Tetragonal Cu6InSn from first principles

Cu6InSn was derived from Ag6InSn (P4/mmm; itself made from Ag3In by substitution) by replacing Ag by Cu.

We optimised the atoms and lattice with plane-wave PBE in VASP, keeping the symmetry. For comparison we relaxed it with the machine-learned potential MACE-MPA-0.

Computing times, on virtual CPUs of a shared server
Method | k-points | One run
PBE (VASP) | 9×9×5 | 2.7 min on 1 CPU
MACE-MPA-0 | n/a | under 1 s on 1 CPU
One run is the wall time to compute the 8-atom cell from scratch, at fixed geometry with those k-points, plus any analysis of its bands, orbitals and charges, which differs between methods.

The density of states is a broadened average over interpolated bands, and can be 20% or more from the value at the Fermi level itself. In a related crystal, the density of states at E_F still moved on a denser k-mesh.

Property | PBE | MACE-MPA-0
Formation energy (eV/atom) | 0.041 | 0.026
Volume per atom (Å³) | 14.53 | 14.42
Bulk modulus (GPa) | n/a | 111
Density of states at E_F (states/eV per atom) | 0.33 | n/a
Highest phonon at Γ (cm⁻¹) | n/a | 189

It has no band gap in PBE, and the states at the Fermi level are mainly Cu d and Cu p.

At 0 K, local-orbital PBEsol in the program SIESTA finds no imaginary vibration at the zone centre. In PBE it is unstable against its elements.

data_Cu6InSn
_symmetry_space_group_name_H-M 'P4/mmm'
_symmetry_Int_Tables_number 123
_cell_length_a 3.902
_cell_length_b 3.902
_cell_length_c 7.635
_cell_angle_alpha 90
_cell_angle_beta 90
_cell_angle_gamma 90
loop_
_atom_site_label
_atom_site_fract_x
_atom_site_fract_y
_atom_site_fract_z
Cu1 0 0.5 0.2494
Cu2 0.5 0.5 0
Cu3 0.5 0.5 0.5
In1 0 0 0.5
Sn1 0 0 0